Relaxed structures: C4H5BrClN3

Hydrostatic pressure was applied to C4H5BrClN3. The atoms and the lattice relaxed at each pressure.

C4H5BrClN3 (P-1), relaxed in r2SCAN+D3(BJ):
{"group": "P-1", "cell": {"a": 5.834, "b": 7.179, "c": 8.347, "alpha": 91.08, "beta": 102.26, "gamma": 103.96}, "sites": [["Br", "2i", 0.323, 0.0183, 0.2814], ["C", "2i", 0.0183, 0.854, 0.2814], ["C", "2i", 0.0346, 0.2429, 0.5821], ["C", "2i", 0.165, 0.1705, 0.8569], ["C", "2i", 0.4278, 0.3742, 0.7199], ["Cl", "2i", 0.1942, 0.7116, 0.8657], ["H", "2i", 0.101, 0.7702, 0.532], ["H", "2i", 0.1483, 0.1036, 0.9698], ["H", "2i", 0.2138, 0.5, 0.1769], ["H", "2i", 0.3171, 0.4556, 0.3807], ["H", "2i", 0.4717, 0.7093, 0.0418], ["N", "2i", 0.2518, 0.3539, 0.5827], ["N", "2i", 0.3523, 0.5207, 0.2774], ["N", "2i", 0.3828, 0.2838, 0.8557]]}

C4H5BrClN3 (P-1), relaxed in HSE06+D3(BJ):
{"group": "P-1", "cell": {"a": 5.862, "b": 7.254, "c": 8.38, "alpha": 90.14, "beta": 102.81, "gamma": 104.48}, "sites": [["Br", "2i", 0.3176, 0.0146, 0.2819], ["C", "2i", 0.0143, 0.8525, 0.2814], ["C", "2i", 0.0391, 0.2442, 0.5822], ["C", "2i", 0.1696, 0.1719, 0.856], ["C", "2i", 0.4313, 0.3747, 0.7194], ["Cl", "2i", 0.1959, 0.7109, 0.8636], ["H", "2i", 0.0966, 0.7687, 0.5321], ["H", "2i", 0.1536, 0.1047, 0.969], ["H", "2i", 0.2108, 0.4977, 0.1789], ["H", "2i", 0.3173, 0.4555, 0.3826], ["H", "2i", 0.4686, 0.7085, 0.0426], ["N", "2i", 0.255, 0.3541, 0.5827], ["N", "2i", 0.3506, 0.5198, 0.2786], ["N", "2i", 0.3868, 0.2843, 0.8545]]}

C4H5BrClN3 (P-1), at 0.5 GPa, relaxed in r2SCAN+D3(BJ):
{"group": "P-1", "cell": {"a": 5.791, "b": 7.077, "c": 8.228, "alpha": 91.91, "beta": 101.94, "gamma": 103.75}, "sites": [["Br", "2i", 0.3318, 0.022, 0.2812], ["C", "2i", 0.026, 0.8556, 0.2816], ["C", "2i", 0.0277, 0.2413, 0.5804], ["C", "2i", 0.1577, 0.1705, 0.8588], ["C", "2i", 0.4233, 0.3739, 0.7202], ["Cl", "2i", 0.1911, 0.7125, 0.8663], ["H", "2i", 0.1082, 0.7722, 0.5352], ["H", "2i", 0.1403, 0.105, 0.9733], ["H", "2i", 0.2161, 0.5017, 0.1747], ["H", "2i", 0.3172, 0.456, 0.3806], ["H", "2i", 0.4763, 0.7095, 0.0393], ["N", "2i", 0.2466, 0.3532, 0.5815], ["N", "2i", 0.3548, 0.5214, 0.2765], ["N", "2i", 0.3772, 0.2842, 0.8578]]}

C4H5BrClN3 (P-1), at 0.5 GPa, relaxed in rVV10:
{"group": "P-1", "cell": {"a": 5.82, "b": 7.082, "c": 8.248, "alpha": 92.29, "beta": 102.02, "gamma": 104.47}, "sites": [["Br", "2i", 0.3435, 0.0282, 0.2802], ["C", "2i", 0.021, 0.2369, 0.5785], ["C", "2i", 0.0328, 0.8592, 0.2828], ["C", "2i", 0.1525, 0.1686, 0.858], ["C", "2i", 0.4219, 0.3717, 0.7183], ["Cl", "2i", 0.1917, 0.7137, 0.8624], ["H", "2i", 0.1163, 0.7768, 0.5374], ["H", "2i", 0.1352, 0.105, 0.9736], ["H", "2i", 0.2126, 0.5009, 0.1773], ["H", "2i", 0.3157, 0.4572, 0.3842], ["H", "2i", 0.4781, 0.7098, 0.0396], ["N", "2i", 0.2424, 0.3496, 0.579], ["N", "2i", 0.3537, 0.5237, 0.2796], ["N", "2i", 0.375, 0.283, 0.857]]}

C4H5BrClN3 (P-1), at 0.5 GPa, relaxed in r2SCAN+rVV10:
{"group": "P-1", "cell": {"a": 5.783, "b": 7.037, "c": 8.187, "alpha": 92.26, "beta": 101.87, "gamma": 103.58}, "sites": [["Br", "2i", 0.3339, 0.0227, 0.2816], ["C", "2i", 0.026, 0.2409, 0.5797], ["C", "2i", 0.0279, 0.856, 0.282], ["C", "2i", 0.1558, 0.1704, 0.8593], ["C", "2i", 0.4218, 0.3737, 0.7206], ["Cl", "2i", 0.1899, 0.7129, 0.8661], ["H", "2i", 0.1102, 0.7726, 0.5366], ["H", "2i", 0.138, 0.1052, 0.9744], ["H", "2i", 0.2171, 0.5028, 0.1732], ["H", "2i", 0.3173, 0.4561, 0.3801], ["H", "2i", 0.4776, 0.7097, 0.0382], ["N", "2i", 0.2451, 0.3532, 0.5811], ["N", "2i", 0.3558, 0.5216, 0.2757], ["N", "2i", 0.3755, 0.2842, 0.8586]]}

C4H5BrClN3 (P-1), at 0.5 GPa, relaxed in HSE06+D3(BJ):
{"group": "P-1", "cell": {"a": 5.797, "b": 7.132, "c": 8.269, "alpha": 91.18, "beta": 102.18, "gamma": 104.13}, "sites": [["Br", "2i", 0.3269, 0.0196, 0.2805], ["C", "2i", 0.0222, 0.8551, 0.2812], ["C", "2i", 0.0322, 0.2416, 0.5811], ["C", "2i", 0.1623, 0.1713, 0.8576], ["C", "2i", 0.4272, 0.3739, 0.7193], ["Cl", "2i", 0.1933, 0.7123, 0.8651], ["H", "2i", 0.1038, 0.7719, 0.5342], ["H", "2i", 0.1454, 0.1056, 0.9721], ["H", "2i", 0.2122, 0.499, 0.1781], ["H", "2i", 0.3168, 0.4561, 0.3834], ["H", "2i", 0.473, 0.7088, 0.0412], ["N", "2i", 0.2501, 0.3526, 0.5816], ["N", "2i", 0.3521, 0.5211, 0.2789], ["N", "2i", 0.3813, 0.2843, 0.8559]]}

C4H5BrClN3 (P-1), at 1 GPa, relaxed in r2SCAN+D3(BJ):
{"group": "P-1", "cell": {"a": 5.776, "b": 6.986, "c": 8.143, "alpha": 92.44, "beta": 102.0, "gamma": 103.75}, "sites": [["Br", "2i", 0.3383, 0.0248, 0.2816], ["C", "2i", 0.0223, 0.2401, 0.5787], ["C", "2i", 0.0315, 0.857, 0.2823], ["C", "2i", 0.153, 0.1701, 0.8597], ["C", "2i", 0.4202, 0.3732, 0.7202], ["Cl", "2i", 0.1889, 0.7127, 0.866], ["H", "2i", 0.1143, 0.7733, 0.5382], ["H", "2i", 0.1354, 0.1056, 0.9756], ["H", "2i", 0.2174, 0.5039, 0.173], ["H", "2i", 0.317, 0.4567, 0.3806], ["H", "2i", 0.4788, 0.71, 0.0374], ["N", "2i", 0.2425, 0.3525, 0.5801], ["N", "2i", 0.3564, 0.5225, 0.276], ["N", "2i", 0.3737, 0.284, 0.859]]}

C4H5BrClN3 (P-1), at 1 GPa, relaxed in rVV10:
{"group": "P-1", "cell": {"a": 5.802, "b": 7.004, "c": 8.16, "alpha": 92.94, "beta": 101.89, "gamma": 104.42}, "sites": [["Br", "2i", 0.3488, 0.0308, 0.2801], ["C", "2i", 0.0167, 0.2356, 0.5771], ["C", "2i", 0.0374, 0.8604, 0.2831], ["C", "2i", 0.1484, 0.1687, 0.8593], ["C", "2i", 0.4193, 0.3711, 0.7184], ["Cl", "2i", 0.1895, 0.714, 0.863], ["H", "2i", 0.1209, 0.7785, 0.5399], ["H", "2i", 0.1306, 0.1065, 0.9763], ["H", "2i", 0.2137, 0.5026, 0.1757], ["H", "2i", 0.3155, 0.4579, 0.3842], ["H", "2i", 0.4804, 0.71, 0.0377], ["N", "2i", 0.2392, 0.3488, 0.5779], ["N", "2i", 0.355, 0.5247, 0.2791], ["N", "2i", 0.3719, 0.2832, 0.8585]]}

C4H5BrClN3 (P-1), at 1 GPa, relaxed in r2SCAN+rVV10:
{"group": "P-1", "cell": {"a": 5.771, "b": 6.947, "c": 8.111, "alpha": 92.77, "beta": 101.99, "gamma": 103.69}, "sites": [["Br", "2i", 0.3407, 0.026, 0.2818], ["C", "2i", 0.0203, 0.2393, 0.578], ["C", "2i", 0.0336, 0.8577, 0.2827], ["C", "2i", 0.1512, 0.1697, 0.8601], ["C", "2i", 0.4187, 0.3726, 0.7202], ["Cl", "2i", 0.188, 0.7128, 0.8656], ["H", "2i", 0.1168, 0.7742, 0.5394], ["H", "2i", 0.1335, 0.1058, 0.9766], ["H", "2i", 0.2181, 0.5053, 0.172], ["H", "2i", 0.317, 0.4572, 0.3804], ["H", "2i", 0.4799, 0.7102, 0.0366], ["N", "2i", 0.2408, 0.352, 0.5795], ["N", "2i", 0.3572, 0.5234, 0.2757], ["N", "2i", 0.3723, 0.2838, 0.8596]]}

C4H5BrClN3 (P-1), at 1 GPa, relaxed in HSE06+D3(BJ):
{"group": "P-1", "cell": {"a": 5.779, "b": 7.032, "c": 8.169, "alpha": 91.82, "beta": 102.15, "gamma": 104.04}, "sites": [["Br", "2i", 0.3336, 0.022, 0.2813], ["C", "2i", 0.0267, 0.2412, 0.5793], ["C", "2i", 0.028, 0.8558, 0.282], ["C", "2i", 0.157, 0.1713, 0.8588], ["C", "2i", 0.4237, 0.374, 0.7197], ["Cl", "2i", 0.1908, 0.7132, 0.8655], ["H", "2i", 0.1097, 0.7722, 0.5374], ["H", "2i", 0.1397, 0.1062, 0.9745], ["H", "2i", 0.2141, 0.5006, 0.1755], ["H", "2i", 0.3168, 0.4562, 0.3828], ["H", "2i", 0.4762, 0.7093, 0.0391], ["N", "2i", 0.2459, 0.3528, 0.5804], ["N", "2i", 0.3542, 0.5213, 0.2777], ["N", "2i", 0.3772, 0.2846, 0.8575]]}

C4H5BrClN3 (P-1), at 1.5 GPa, relaxed in r2SCAN+D3(BJ):
{"group": "P-1", "cell": {"a": 5.766, "b": 6.903, "c": 8.075, "alpha": 92.95, "beta": 102.05, "gamma": 103.9}, "sites": [["Br", "2i", 0.3442, 0.0282, 0.2814], ["C", "2i", 0.0175, 0.238, 0.5771], ["C", "2i", 0.0365, 0.8589, 0.2828], ["C", "2i", 0.1491, 0.1695, 0.8606], ["C", "2i", 0.4178, 0.3719, 0.7197], ["Cl", "2i", 0.1873, 0.7125, 0.8657], ["H", "2i", 0.1199, 0.7756, 0.5406], ["H", "2i", 0.1314, 0.1067, 0.9779], ["H", "2i", 0.218, 0.5062, 0.1723], ["H", "2i", 0.3166, 0.458, 0.3812], ["H", "2i", 0.4808, 0.7103, 0.036], ["N", "2i", 0.2389, 0.3509, 0.5786], ["N", "2i", 0.3573, 0.5245, 0.2764], ["N", "2i", 0.371, 0.2835, 0.8599]]}

C4H5BrClN3 (P-1), at 1.5 GPa, relaxed in rVV10:
{"group": "P-1", "cell": {"a": 5.8, "b": 6.93, "c": 8.09, "alpha": 93.43, "beta": 101.99, "gamma": 104.51}, "sites": [["Br", "2i", 0.3533, 0.0328, 0.281], ["C", "2i", 0.013, 0.2349, 0.5756], ["C", "2i", 0.0412, 0.8613, 0.2838], ["C", "2i", 0.1453, 0.1683, 0.8601], ["C", "2i", 0.4172, 0.3704, 0.7183], ["Cl", "2i", 0.1878, 0.7138, 0.8631], ["H", "2i", 0.1252, 0.7788, 0.5423], ["H", "2i", 0.1274, 0.1072, 0.9781], ["H", "2i", 0.2146, 0.5051, 0.1742], ["H", "2i", 0.315, 0.4589, 0.3841], ["H", "2i", 0.4821, 0.7104, 0.0361], ["N", "2i", 0.2364, 0.3483, 0.5767], ["N", "2i", 0.3559, 0.5262, 0.2788], ["N", "2i", 0.3696, 0.2829, 0.8595]]}

C4H5BrClN3 (P-1), at 1.5 GPa, relaxed in r2SCAN+rVV10:
{"group": "P-1", "cell": {"a": 5.768, "b": 6.867, "c": 8.042, "alpha": 93.31, "beta": 102.07, "gamma": 103.88}, "sites": [["Br", "2i", 0.3462, 0.0291, 0.2818], ["C", "2i", 0.0156, 0.2376, 0.5765], ["C", "2i", 0.0382, 0.8594, 0.2833], ["C", "2i", 0.1476, 0.169, 0.8608], ["C", "2i", 0.4164, 0.3713, 0.7197], ["Cl", "2i", 0.1865, 0.7126, 0.8655], ["H", "2i", 0.1224, 0.7758, 0.5417], ["H", "2i", 0.1299, 0.1063, 0.9784], ["H", "2i", 0.2189, 0.5078, 0.1712], ["H", "2i", 0.3167, 0.4583, 0.3808], ["H", "2i", 0.4816, 0.7109, 0.0353], ["N", "2i", 0.2373, 0.3507, 0.5781], ["N", "2i", 0.3582, 0.5253, 0.276], ["N", "2i", 0.3698, 0.2831, 0.8603]]}

C4H5BrClN3 (P-1), at 1.5 GPa, relaxed in HSE06+D3(BJ):
{"group": "P-1", "cell": {"a": 5.765, "b": 6.945, "c": 8.096, "alpha": 92.4, "beta": 102.11, "gamma": 104.16}, "sites": [["Br", "2i", 0.3398, 0.0253, 0.2811], ["C", "2i", 0.0222, 0.239, 0.5779], ["C", "2i", 0.033, 0.8577, 0.2823], ["C", "2i", 0.1528, 0.1708, 0.8598], ["C", "2i", 0.4215, 0.3726, 0.7194], ["Cl", "2i", 0.1891, 0.7129, 0.865], ["H", "2i", 0.1148, 0.7748, 0.5398], ["H", "2i", 0.1351, 0.1075, 0.977], ["H", "2i", 0.2144, 0.5029, 0.1746], ["H", "2i", 0.3161, 0.4573, 0.3832], ["H", "2i", 0.4784, 0.7096, 0.0375], ["N", "2i", 0.2427, 0.351, 0.5791], ["N", "2i", 0.3548, 0.5233, 0.2778], ["N", "2i", 0.3744, 0.2841, 0.8585]]}
